Relaxed structures: Ge2Si3

One point defect at a time was put into Ge2Si3: Si vacancy (site 2 of 3); Si vacancy (site 3 of 3); Si interstitial. The perfect cell has 30 atoms. Its lattice was held, and the atoms relaxed.

A neutral Si vacancy (site 2 of 3) in Ge2Si3 (I-4m2), 30-atom cell, relaxed in r2SCAN:
29
Lattice="3.9121 3.9121 0 7.8243 -3.9121 0 -1.9561 -1.9561 -13.8209" pbc="T T T"
Ge 5.897 -1.973 -13.784
Ge 1.927 -1.94 -13.784
Ge 1.956 1.956 -13.596
Si 3.912 -1.956 -12.463
Si 7.726 -2.04 -12.218
Si 0.098 -1.872 -12.218
Si 3.888 -3.887 -11.086
Si 3.936 -0.025 -11.086
Si 5.958 -3.812 -9.966
Si 1.867 -0.101 -9.966
Si 5.868 0 -9.707
Ge 1.956 1.956 -8.598
Ge 5.887 -1.99 -8.395
Ge 1.938 -1.922 -8.395
Ge 7.869 -1.944 -6.984
Ge 3.867 1.944 -6.984
Ge 3.912 -1.956 -6.935
Ge 0 0 -5.502
Ge 3.91 0.006 -5.485
Ge 7.826 -0.006 -5.485
Si 1.959 -0.002 -4.071
Si 5.868 0 -4.071
Si 9.778 0.002 -4.071
Si 5.872 -1.959 -2.706
Si 1.956 1.956 -2.689
Si 5.864 1.959 -2.706
Si 3.912 -1.956 -1.364
Si 7.814 -1.994 -1.32
Si 3.923 1.994 -1.32

A neutral Si vacancy (site 2 of 3) in Ge2Si3 (I-4m2), 30-atom cell, relaxed in PBEsol:
29
Lattice="3.9064 3.9064 0 7.8129 -3.9064 0 -1.9532 -1.9532 -13.7883" pbc="T T T"
Ge 5.912 -1.978 -13.733
Ge 1.901 -1.928 -13.733
Ge 1.953 1.953 -13.481
Si 3.906 -1.953 -12.442
Si 7.684 -2.124 -12.08
Si 0.129 -1.782 -12.08
Si 3.888 -3.885 -11.06
Si 3.925 -0.021 -11.06
Si 6.044 -3.772 -10.063
Si 1.769 -0.134 -10.063
Si 5.86 0 -9.678
Ge 1.953 1.953 -8.672
Ge 5.889 -2.013 -8.398
Ge 1.924 -1.893 -8.398
Ge 7.881 -1.936 -6.998
Ge 3.838 1.936 -6.998
Ge 3.906 -1.953 -6.943
Ge 0 0 -5.498
Ge 3.907 0.006 -5.479
Ge 7.812 -0.006 -5.479
Si 1.96 -0.006 -4.054
Si 5.86 0 -4.055
Si 9.759 0.006 -4.054
Si 5.863 -1.954 -2.684
Si 1.953 1.953 -2.664
Si 5.856 1.954 -2.684
Si 3.906 -1.953 -1.338
Si 7.798 -2.01 -1.287
Si 3.921 2.01 -1.287

A neutral Si vacancy (site 3 of 3) in Ge2Si3 (I-4m2), 30-atom cell, relaxed in r2SCAN:
29
Lattice="3.9121 3.9121 0 7.8243 -3.9121 0 -1.9561 -1.9561 -13.8209" pbc="T T T"
Si -0.003 -1.955 -12.453
Si 3.915 -1.958 -12.453
Si 7.824 -1.956 -12.448
Si 3.911 -3.907 -11.089
Si 0.001 -0.005 -11.089
Si 3.912 0 -11.097
Si 5.868 -3.912 -9.722
Si 1.959 -0.002 -9.734
Si 5.866 0.002 -9.734
Ge 1.956 -1.956 -8.328
Ge 9.758 -1.969 -8.318
Ge 5.891 -1.943 -8.318
Ge 3.934 -2.005 -6.869
Ge 3.89 2.005 -6.869
Ge 7.824 -1.956 -6.77
Ge 3.912 0 -5.506
Ge 7.661 -3.94 -5.286
Ge 7.987 0.027 -5.286
Si 1.94 -0.006 -4.102
Si 5.885 0.006 -4.102
Si 5.845 -1.958 -2.832
Si 1.979 1.958 -2.832
Si 5.868 1.956 -2.736
Si 7.824 -1.956 -1.517
Si 3.932 -1.975 -1.446
Si 3.893 1.975 -1.446
Ge 7.826 -3.897 -0.044
Ge 3.912 0 -0.038
Ge 7.823 -0.015 -0.044

A neutral Si vacancy (site 3 of 3) in Ge2Si3 (I-4m2), 30-atom cell, relaxed in PBEsol:
29
Lattice="3.9064 3.9064 0 7.8129 -3.9064 0 -1.9532 -1.9532 -13.7883" pbc="T T T"
Si -0.001 -1.952 -12.437
Si 3.907 -1.954 -12.437
Si 7.813 -1.953 -12.434
Si 3.902 -3.899 -11.067
Si 0.004 -0.008 -11.067
Si 3.906 0 -11.076
Si 5.86 -3.906 -9.692
Si 1.959 -0.002 -9.706
Si 5.854 0.002 -9.706
Ge 1.953 -1.953 -8.293
Ge 9.722 -1.969 -8.273
Ge 5.903 -1.937 -8.273
Ge 3.937 -2.035 -6.836
Ge 3.876 2.035 -6.836
Ge 7.813 -1.953 -6.665
Ge 3.906 0 -5.51
Ge 7.551 -3.965 -5.144
Ge 8.075 0.058 -5.144
Si 1.939 -0.012 -4.099
Si 5.874 0.012 -4.099
Si 5.814 -2.021 -2.919
Si 9.812 -1.885 -2.919
Si 5.86 1.953 -2.725
Si 7.813 -1.953 -1.591
Si 3.941 -1.979 -1.463
Si 3.872 1.979 -1.463
Ge 7.82 -3.873 -0.074
Ge 3.906 0 -0.061
Ge 7.806 -0.033 -0.074

A neutral Si interstitial in Ge2Si3 (I-4m2), 30-atom cell, relaxed in r2SCAN:
31
Lattice="3.9121 3.9121 0 7.8243 -3.9121 0 -1.9561 -1.9561 -13.8209" pbc="T T T"
Si 0.059 -1.96 -12.508
Si 3.975 -1.956 -12.47
Si 7.892 -1.952 -12.508
Si 3.97 -3.921 -11.163
Si 0.063 0 -11.182
Si 3.981 0.009 -11.163
Si 5.933 -3.914 -9.845
Si 2.018 0.002 -9.845
Si 5.931 0 -9.832
Ge 2.023 -1.952 -8.465
Ge 5.927 -1.96 -8.465
Ge 2.019 1.956 -8.463
Ge 3.975 -1.956 -7.022
Ge 7.878 -1.972 -7.032
Ge 3.984 1.972 -7.032
Ge 0.063 0 -5.594
Ge 3.945 0.008 -5.617
Ge 7.918 -0.008 -5.617
Si 1.987 0.032 -4.244
Si 9.876 -0.032 -4.244
Si 4.72 -0.037 -3.365
Si 7.143 0.037 -3.365
Si 5.95 -2.096 -2.775
Si 2.019 1.956 -2.849
Si 5.913 2.096 -2.775
Si 3.975 -1.956 -1.476
Si 7.917 -1.923 -1.474
Si 3.945 1.923 -1.474
Ge 0.063 0 -0.089
Ge 3.993 -0.004 -0.045
Ge 7.87 0.004 -0.045

A neutral Si interstitial in Ge2Si3 (I-4m2), 30-atom cell, relaxed in PBEsol:
31
Lattice="3.9064 3.9064 0 7.8129 -3.9064 0 -1.9532 -1.9532 -13.7883" pbc="T T T"
Si 0.058 -1.955 -12.486
Si 7.881 -1.951 -12.486
Si 3.969 -1.953 -12.429
Si 0.063 0 -11.163
Si 3.961 -3.922 -11.138
Si 3.978 0.016 -11.138
Si 5.925 -3.912 -9.831
Si 2.014 0.006 -9.831
Si 5.923 0 -9.809
Ge 5.911 -1.964 -8.452
Ge 2.027 -1.942 -8.452
Ge 2.016 1.953 -8.445
Ge 3.969 -1.953 -6.996
Ge 7.86 -1.969 -7.02
Ge 3.985 1.969 -7.02
Ge 0.063 0 -5.583
Ge 3.99 0.014 -5.589
Ge 7.855 -0.014 -5.59
Si 2.001 0.043 -4.25
Si 9.844 -0.043 -4.25
Si 4.688 -0.033 -3.3
Si 7.157 0.033 -3.301
Si 5.928 -2.105 -2.787
Si 2.016 1.953 -2.85
Si 5.918 2.105 -2.787
Si 3.969 -1.953 -1.46
Si 7.9 -1.922 -1.482
Si 3.945 1.922 -1.482
Ge 0.063 0 -0.099
Ge 3.994 0.003 -0.042
Ge 7.852 -0.003 -0.043
